Relaxed structures: TiCrIrZn

Films of TiCrIrZn with (110) faces were cut to different thicknesses. Each has the bulk's composition, and bare surfaces. The in-plane lattice was held at the bulk's, and all atoms relaxed.

TiCrIrZn (F-43m), spin-polarized, relaxed in r2SCAN:
{"group": "F-43m", "cell": {"a": 6.093}, "sites": [["Cr", "4c", 0.25, 0.25, 0.25], ["Ir", "4d", 0.25, 0.25, 0.75], ["Ti", "4a", 0, 0, 0], ["Zn", "4b", 0, 0, 0.5]]}

The (110) surface of TiCrIrZn (F-43m), 4.3 Å film, spin-polarized, relaxed in PBEsol:
8
Lattice="6.0394 0 0 0 4.2705 0 0 0 15.1358" pbc="T T F"
Zn 0.081 2.135 6.296
Ti 2.898 2.135 6.44
Cr 4.649 0 6.583
Ir 1.431 0 6.791
Ir 4.45 2.135 8.345
Cr 1.629 2.135 8.552
Ti 5.918 0 8.696
Zn 3.101 0 8.84

The (110) surface of TiCrIrZn (F-43m), 4.3 Å film, spin-polarized, relaxed in r2SCAN (doubtful):
8
Lattice="6.0934 0 0 0 4.3087 0 0 0 15.1358" pbc="T T F"
Zn 0.102 2.154 6.355
Ti 2.91 2.154 6.446
Cr 4.685 0 6.453
Ir 1.444 0 6.794
Ir 4.49 2.154 8.342
Ti 5.956 0 8.69
Cr 1.638 2.154 8.683
Zn 3.148 0 8.78

The (110) surface of TiCrIrZn (F-43m), 6.4 Å film, spin-polarized, relaxed in PBEsol:
12
Lattice="6.0394 0 0 0 4.2705 0 0 0 17.2717" pbc="T T F"
Zn 0.034 2.135 6.332
Cr 4.619 0 6.487
Ir 1.432 0 6.666
Ti 2.911 2.135 6.656
Ti 0.015 0 8.636
Zn 3.086 0 8.636
Cr 1.533 2.135 8.636
Ir 4.553 2.135 8.636
Ir 1.432 0 10.606
Ti 2.911 2.135 10.616
Cr 4.619 0 10.784
Zn 0.034 2.135 10.94

The (110) surface of TiCrIrZn (F-43m), 6.4 Å film, spin-polarized, relaxed in r2SCAN (doubtful):
12
Lattice="6.0934 0 0 0 4.3087 0 0 0 17.2717" pbc="T T F"
Zn 0.041 2.154 6.331
Cr 4.649 0 6.41
Ti 2.972 2.154 6.604
Ir 1.459 0 6.654
Zn 3.11 0 8.636
Ti 6.08 0 8.636
Cr 1.503 2.154 8.636
Ir 4.579 2.154 8.636
Ir 1.459 0 10.617
Ti 2.972 2.154 10.668
Cr 4.649 0 10.861
Zn 0.041 2.154 10.941

The (110) surface of TiCrIrZn (F-43m), 8.5 Å film, spin-polarized, relaxed in PBEsol:
16
Lattice="6.0394 0 0 0 4.2705 0 0 0 19.4075" pbc="T T F"
Zn 0.034 2.135 6.213
Ti 2.91 2.135 6.548
Cr 4.665 0 6.576
Ir 1.394 0 6.711
Cr 1.498 2.135 8.528
Ir 4.552 2.135 8.535
Zn 3.051 0 8.687
Ti 0.015 0 8.764
Ti 3.034 2.135 10.643
Zn 0.031 2.135 10.721
Ir 1.532 0 10.872
Cr 4.518 0 10.88
Ir 4.414 2.135 12.696
Cr 1.645 2.135 12.832
Ti 5.93 0 12.859
Zn 3.054 0 13.194

The (110) surface of TiCrIrZn (F-43m), 8.5 Å film, spin-polarized, relaxed in r2SCAN (doubtful):
16
Lattice="6.0934 0 0 0 4.3087 0 0 0 19.4075" pbc="T T F"
Zn 0.039 2.154 6.263
Cr 4.669 0 6.458
Ti 2.97 2.154 6.534
Ir 1.436 0 6.656
Zn 3.074 0 8.64
Cr 1.503 2.154 8.58
Ir 4.582 2.154 8.564
Ti 0.008 0 8.673
Ti 3.054 2.154 10.735
Ir 1.535 0 10.843
Cr 4.549 0 10.828
Zn 0.027 2.154 10.768
Ir 4.482 2.154 12.751
Ti 6.017 0 12.874
Cr 1.623 2.154 12.949
Zn 3.085 0 13.144

The (110) surface of TiCrIrZn (F-43m), 10.7 Å film, spin-polarized, relaxed in PBEsol:
20
Lattice="6.0394 0 0 0 4.2705 0 0 0 21.5433" pbc="T T F"
Zn 0.022 2.135 6.284
Cr 4.646 0 6.537
Ti 2.919 2.135 6.605
Ir 1.401 0 6.689
Zn 3.053 0 8.639
Cr 1.505 2.135 8.598
Ir 4.541 2.135 8.608
Ti 0.002 0 8.695
Ir 1.539 0 10.772
Cr 4.525 0 10.772
Zn 0.013 2.135 10.772
Ti 3.038 2.135 10.772
Ti 0.002 0 12.848
Zn 3.053 0 12.904
Cr 1.505 2.135 12.945
Ir 4.541 2.135 12.935
Ir 1.401 0 14.855
Ti 2.919 2.135 14.938
Cr 4.646 0 15.007
Zn 0.022 2.135 15.259

The (110) surface of TiCrIrZn (F-43m), 10.7 Å film, spin-polarized, relaxed in r2SCAN (doubtful):
20
Lattice="6.0934 0 0 0 4.3087 0 0 0 21.5433" pbc="T T F"
Zn 0.035 2.154 6.287
Cr 4.657 0 6.42
Ti 2.968 2.154 6.55
Ir 1.436 0 6.633
Ti 0.001 0 8.628
Zn 3.08 0 8.604
Cr 1.511 2.154 8.609
Ir 4.576 2.154 8.589
Ir 1.543 0 10.772
Cr 4.566 0 10.772
Ti 3.064 2.154 10.772
Zn 6.092 2.154 10.772
Ti 0.001 0 12.915
Zn 3.08 0 12.939
Cr 1.511 2.154 12.934
Ir 4.576 2.154 12.955
Ir 1.436 0 14.91
Ti 2.968 2.154 14.994
Cr 4.657 0 15.123
Zn 0.035 2.154 15.257
